Relaxed structures: SnO2

In SnO2, one Sn atom in 8 was replaced by Co, Zn or Mo. All runs used one cell of 24 atoms, in which the atoms and the lattice relaxed.

Mo substituting for Sn in SnO2 (P42/mnm), 1 in 8, spin-polarized, relaxed in r2SCAN (VASP):
{"group": "Immm", "cell": {"a": 6.715, "b": 6.726, "c": 12.844}, "sites": [["Mo", "2a", 0, 0, 0], ["O", "4e", 0.1998, 0.5, 0.5], ["O", "4f", 0.1947, 0.5, 0], ["O", "8l", 0, 0.1927, 0.1235], ["O", "8l", 0, 0.1947, 0.3753], ["O", "8m", 0.1941, 0.5, 0.2498], ["Sn", "2c", 0, 0, 0.5], ["Sn", "4i", 0, 0, 0.2495], ["Sn", "4j", 0, 0.5, 0.1245], ["Sn", "4j", 0, 0.5, 0.3747]]}

Mo substituting for Sn in SnO2 (P42/mnm), 1 in 8, spin-polarized, relaxed in PBEsol (VASP):
{"group": "Immm", "cell": {"a": 6.724, "b": 6.745, "c": 12.906}, "sites": [["Mo", "2a", 0, 0, 0], ["O", "4e", 0.2039, 0.5, 0.5], ["O", "4f", 0.1946, 0.5, 0], ["O", "8l", 0, 0.1895, 0.1206], ["O", "8l", 0, 0.1951, 0.3754], ["O", "8m", 0.1936, 0.5, 0.2492], ["Sn", "2c", 0, 0, 0.5], ["Sn", "4i", 0, 0, 0.2497], ["Sn", "4j", 0, 0.5, 0.1239], ["Sn", "4j", 0, 0.5, 0.3744]]}
